Relaxed structures: MnFeNi6

Biaxial strain was applied to MnFeNi6 in the (001) plane. Positive strain is tensile. The atoms and the rest of the lattice relaxed, so that the only stress is the imposed one.

MnFeNi6 (Fm-3m), -0.75% biaxial strain in the (001) plane, spin-polarized, relaxed in PBEsol (VASP):
{"group": "I4/mmm", "cell": {"a": 4.913, "c": 7.059}, "sites": [["Fe", "2b", 0, 0, 0.5], ["Mn", "2a", 0, 0, 0], ["Ni", "4c", 0, 0.5, 0], ["Ni", "8f", 0.25, 0.25, 0.25]]}

MnFeNi6 (Fm-3m), -1.5% biaxial strain in the (001) plane, spin-polarized, relaxed in PBEsol (VASP):
{"group": "I4/mmm", "cell": {"a": 4.876, "c": 7.117}, "sites": [["Fe", "2b", 0, 0, 0.5], ["Mn", "2a", 0, 0, 0], ["Ni", "4c", 0, 0.5, 0], ["Ni", "8f", 0.25, 0.25, 0.25]]}

MnFeNi6 (Fm-3m), -2.25% biaxial strain in the (001) plane, spin-polarized, relaxed in PBEsol (VASP):
{"group": "I4/mmm", "cell": {"a": 4.839, "c": 7.174}, "sites": [["Fe", "2b", 0, 0, 0.5], ["Mn", "2a", 0, 0, 0], ["Ni", "4c", 0, 0.5, 0], ["Ni", "8f", 0.25, 0.25, 0.25]]}

MnFeNi6 (Fm-3m), -2.25% biaxial strain in the (001) plane, other dimensions held, spin-polarized, relaxed in PBEsol (VASP):
{"group": "I4/mmm", "cell": {"a": 4.839, "c": 7.001}, "sites": [["Fe", "2b", 0, 0, 0.5], ["Mn", "2a", 0, 0, 0], ["Ni", "4c", 0, 0.5, 0], ["Ni", "8f", 0.25, 0.25, 0.25]]}
